Crystal record: HfZrMo2Si2 (Cm)

This crystal was derived from HfZrTa2Si2 (Cm; itself made from Ta2Si by substitution) by replacing Ta by Mo.

Method
We optimised the atoms and lattice with plane-wave r2SCAN in our DFT code, keeping the symmetry. For comparison we relaxed it with the hybrid HSE06 (our DFT code).

Computing times, on virtual CPUs of a shared AMD EPYC server
Method | k-points | One run
r2SCAN (our DFT code) | 9×9×8 | 1.9 min on 1 CPU
rMS-RPBEl (VASP) | 9×9×8 | not given
r2SCAN+SOC (our DFT code) | 9×9×8 | 88 s on 16 CPUs
HSE03 (our DFT code) | 7×7×7 | 88 s on 4 CPUs
HSE06 (our DFT code) | 7×7×7 | 72 s on 4 CPUs
One run is the wall time to compute the 6-atom cell from scratch, at fixed geometry with those k-points, plus any analysis of its bands, orbitals and charges, which differs between methods.

The plasma energy is the unscreened one, from the bands' slopes on the Fermi surface, which was sampled on a fine grid of its own, and not on the k-mesh. It is not the plasmon's energy, which is shifted by transitions between bands. Among metals that have been measured, Drude fits to optical data mostly come within 10% of such values for simple and noble metals. They are up to about 40% lower for transition metals and their compounds, and lower still for strongly correlated ones. The mean over directions is a root mean square. Spin-orbit coupling can matter with Hf: in tests on metals with 5d elements, it lowered the plasma energy by 5% typically and 17% at most. The resistivity is only the part that phonons cause in a perfect, ordered crystal, by the Boltzmann equation with harmonic phonons and no thermal expansion. In tests, half of 74 compounds measured 1.1 to 2 times r2SCAN's value, or 1.2 to 2.1 times PBEsol's, in part from their defects. A quarter measured more, carbides often several times as much, and a few about a third less than was computed. Spin-orbit coupling is left out, and can matter with Hf: in tests with Ta, W, Re, Ir and Pt, leaving it out put the resistivity 4 to 36% low. The mean over directions is the inverse of the mean conductivity, and is near a polycrystal's value. HSE06 tends to make a metal's bands too wide and its moments too large, so a GGA is often nearer to measurement.

Structure
The crystal is monoclinic, Cm (No. 8), with a = 8.785 Å, b = 5.109 Å, c = 6.163 Å, β = 134.4°. Its sites are Si 4b (0.000, 0.249, 0.988); Zr 2a (0.152, 0, 0.498); Hf 2a (0.349, 0, 0.196); Mo 2a (0.680, 0, 0.845), 2a (0.819, 0, 0.484).

Properties
Property | Method and value
Formation energy (eV/atom) | r2SCAN gives −0.554, HSE06 gives −0.561
Volume per atom (Å³) | r2SCAN gives 16.48, HSE06 gives 16.37
Resistivity from phonons at 300 K (mean over directions), in μΩ cm | r2SCAN gives 51.6
Drude plasma energy (mean over directions), in eV | r2SCAN gives 2.29

It has no band gap in r2SCAN. It has none in HSE03 or HSE06 either.

Stability
At 0 K, r2SCAN finds no imaginary vibration in a supercell of 48 atoms.